Relaxed structures: Cs2LiBiBr6

In Cs2LiBiBr6, every Li atom was replaced by Na or Ag. Each began in the structure of Cs2LiBiBr6, and the atoms and the lattice relaxed within its symmetry.

Cs2LiBiBr6 (Fm-3m), relaxed in PBE (GPAW):
{"group": "Fm-3m", "cell": {"a": 11.343}, "sites": [["Bi", "4a", 0, 0, 0], ["Br", "24e", 0, 0, 0.2539], ["Cs", "8c", 0.25, 0.25, 0.25], ["Li", "4b", 0, 0, 0.5]]}

Cs2NaBiBr6 (Fm-3m), unstable to distortion according to a learned potential, relaxed in PBE (GPAW):
{"group": "Fm-3m", "cell": {"a": 11.647}, "sites": [["Bi", "4a", 0, 0, 0], ["Br", "24e", 0, 0, 0.2468], ["Cs", "8c", 0.25, 0.25, 0.25], ["Na", "4b", 0, 0, 0.5]]}

Cs2NaBiBr6 (Fm-3m), unstable to distortion according to a learned potential, relaxed in SCAN (GPAW):
{"group": "Fm-3m", "cell": {"a": 11.414}, "sites": [["Bi", "4a", 0, 0, 0], ["Br", "24e", 0, 0, 0.2489], ["Cs", "8c", 0.25, 0.25, 0.25], ["Na", "4b", 0, 0, 0.5]]}

Cs2AgBiBr6 (Fm-3m), relaxed in PBE (GPAW):
{"group": "Fm-3m", "cell": {"a": 11.483}, "sites": [["Ag", "4b", 0, 0, 0.5], ["Bi", "4a", 0, 0, 0], ["Br", "24e", 0, 0, 0.2512], ["Cs", "8c", 0.25, 0.25, 0.25]]}
